Relaxed structures: Ga2AlBP4

In Ga2AlBP4, every P atom was replaced by As or Sb. Each began in the structure of Ga2AlBP4, and the atoms and the lattice relaxed within its symmetry.

Ga2AlBP4 (P3m1), relaxed in r2SCAN (our DFT code):
{"group": "P3m1", "cell": {"a": 3.691, "c": 12.338}, "sites": [["Al", "1b", "1/3", "2/3", 0.2394], ["B", "1a", 0, 0, 0.0046], ["Ga", "1a", 0, 0, 0.5018], ["Ga", "1b", "1/3", "2/3", 0.7624], ["P", "1a", 0, 0, 0.1661], ["P", "1a", 0, 0, 0.6917], ["P", "1b", "1/3", "2/3", 0.4304], ["P", "1b", "1/3", "2/3", 0.9537]]}

Ga2AlBP4 (P3m1), relaxed in OFR2 (VASP):
{"group": "P3m1", "cell": {"a": 3.682, "c": 12.308}, "sites": [["Al", "1b", "1/3", "2/3", 0.2395], ["B", "1a", 0, 0, 0.004], ["Ga", "1a", 0, 0, 0.5021], ["Ga", "1b", "1/3", "2/3", 0.7624], ["P", "1a", 0, 0, 0.1661], ["P", "1a", 0, 0, 0.6918], ["P", "1b", "1/3", "2/3", 0.4306], ["P", "1b", "1/3", "2/3", 0.9535]]}

Ga2AlBP4 (P3m1), relaxed in LDA (CP2K):
{"group": "P3m1", "cell": {"a": 3.65, "c": 12.235}, "sites": [["Al", "1b", "1/3", "2/3", 0.2392], ["B", "1a", 0, 0, 0.004], ["Ga", "1a", 0, 0, 0.5021], ["Ga", "1b", "1/3", "2/3", 0.7631], ["P", "1a", 0, 0, 0.1654], ["P", "1a", 0, 0, 0.6918], ["P", "1b", "1/3", "2/3", 0.43], ["P", "1b", "1/3", "2/3", 0.9544]]}

Ga2AlBAs4 (P3m1), relaxed in r2SCAN (our DFT code):
{"group": "P3m1", "cell": {"a": 3.846, "c": 12.825}, "sites": [["Al", "1b", "1/3", "2/3", 0.2397], ["As", "1a", 0, 0, 0.1681], ["As", "1a", 0, 0, 0.6914], ["As", "1b", "1/3", "2/3", 0.4305], ["As", "1b", "1/3", "2/3", 0.953], ["B", "1a", 0, 0, 0.0046], ["Ga", "1a", 0, 0, 0.5013], ["Ga", "1b", "1/3", "2/3", 0.7614]]}

Ga2AlBAs4 (P3m1), relaxed in OFR2 (VASP):
{"group": "P3m1", "cell": {"a": 3.836, "c": 12.794}, "sites": [["Al", "1b", "1/3", "2/3", 0.2399], ["As", "1a", 0, 0, 0.1679], ["As", "1a", 0, 0, 0.6915], ["As", "1b", "1/3", "2/3", 0.4309], ["As", "1b", "1/3", "2/3", 0.9528], ["B", "1a", 0, 0, 0.0035], ["Ga", "1a", 0, 0, 0.5019], ["Ga", "1b", "1/3", "2/3", 0.7616]]}

Ga2AlBAs4 (P3m1), relaxed in LDA (CP2K):
{"group": "P3m1", "cell": {"a": 3.809, "c": 12.714}, "sites": [["Al", "1b", "1/3", "2/3", 0.2391], ["As", "1a", 0, 0, 0.1673], ["As", "1a", 0, 0, 0.6917], ["As", "1b", "1/3", "2/3", 0.43], ["As", "1b", "1/3", "2/3", 0.954], ["B", "1a", 0, 0, 0.0038], ["Ga", "1a", 0, 0, 0.5016], ["Ga", "1b", "1/3", "2/3", 0.7625]]}

Ga2AlBSb4 (P3m1), relaxed in PBEsol (our DFT code):
{"group": "P3m1", "cell": {"a": 4.15, "c": 13.883}, "sites": [["Al", "1b", "1/3", "2/3", 0.2406], ["B", "1a", 0, 0, 0.0013], ["Ga", "1a", 0, 0, 0.5025], ["Ga", "1b", "1/3", "2/3", 0.7622], ["Sb", "1a", 0, 0, 0.167], ["Sb", "1a", 0, 0, 0.6919], ["Sb", "1b", "1/3", "2/3", 0.4318], ["Sb", "1b", "1/3", "2/3", 0.9527]]}

Ga2AlBSb4 (P3m1), relaxed in OFR2 (VASP):
{"group": "P3m1", "cell": {"a": 4.154, "c": 13.867}, "sites": [["Al", "1b", "1/3", "2/3", 0.2412], ["B", "1a", 0, 0, 0.001], ["Ga", "1a", 0, 0, 0.5023], ["Ga", "1b", "1/3", "2/3", 0.7614], ["Sb", "1a", 0, 0, 0.1681], ["Sb", "1a", 0, 0, 0.6918], ["Sb", "1b", "1/3", "2/3", 0.4326], ["Sb", "1b", "1/3", "2/3", 0.9515]]}

Ga2AlBSb4 (P3m1), relaxed in LDA (CP2K):
{"group": "P3m1", "cell": {"a": 4.118, "c": 13.762}, "sites": [["Al", "1b", "1/3", "2/3", 0.2405], ["B", "1a", 0, 0, 0.0016], ["Ga", "1a", 0, 0, 0.5023], ["Ga", "1b", "1/3", "2/3", 0.7618], ["Sb", "1a", 0, 0, 0.1679], ["Sb", "1a", 0, 0, 0.6919], ["Sb", "1b", "1/3", "2/3", 0.4318], ["Sb", "1b", "1/3", "2/3", 0.9523]]}

Ga2AlBAs4 (P3m1), held on the lattice of Ga2AlBP4, relaxed in r2SCAN (our DFT code):
{"group": "P3m1", "cell": {"a": 3.691, "c": 12.338}, "sites": [["Al", "1b", "1/3", "2/3", 0.2408], ["As", "1a", 0, 0, 0.1669], ["As", "1a", 0, 0, 0.6912], ["As", "1b", "1/3", "2/3", 0.4302], ["As", "1b", "1/3", "2/3", 0.9534], ["B", "1a", 0, 0, 0.002], ["Ga", "1a", 0, 0, 0.5026], ["Ga", "1b", "1/3", "2/3", 0.763]]}

Ga2AlBAs4 (P3m1), held on the lattice of Ga2AlBP4, relaxed in PBEsol (our DFT code):
{"group": "P3m1", "cell": {"a": 3.674, "c": 12.32}, "sites": [["Al", "1b", "1/3", "2/3", 0.2407], ["As", "1a", 0, 0, 0.1655], ["As", "1a", 0, 0, 0.6914], ["As", "1b", "1/3", "2/3", 0.43], ["As", "1b", "1/3", "2/3", 0.9543], ["B", "1a", 0, 0, 0.0009], ["Ga", "1a", 0, 0, 0.5031], ["Ga", "1b", "1/3", "2/3", 0.764]]}

Ga2AlBAs4 (P3m1), held on the lattice of Ga2AlBP4, relaxed in OFR2 (VASP):
{"group": "P3m1", "cell": {"a": 3.682, "c": 12.309}, "sites": [["Al", "1b", "1/3", "2/3", 0.2411], ["As", "1a", 0, 0, 0.1667], ["As", "1a", 0, 0, 0.6914], ["As", "1b", "1/3", "2/3", 0.4306], ["As", "1b", "1/3", "2/3", 0.9532], ["B", "1a", 0, 0, 0.0011], ["Ga", "1a", 0, 0, 0.503], ["Ga", "1b", "1/3", "2/3", 0.763]]}

Ga2AlBAs4 (P3m1), held on the lattice of Ga2AlBP4, relaxed in LDA (CP2K):
{"group": "P3m1", "cell": {"a": 3.65, "c": 12.236}, "sites": [["Al", "1b", "1/3", "2/3", 0.2403], ["As", "1a", 0, 0, 0.1661], ["As", "1a", 0, 0, 0.6914], ["As", "1b", "1/3", "2/3", 0.4293], ["As", "1b", "1/3", "2/3", 0.9546], ["B", "1a", 0, 0, 0.0013], ["Ga", "1a", 0, 0, 0.5028], ["Ga", "1b", "1/3", "2/3", 0.7642]]}
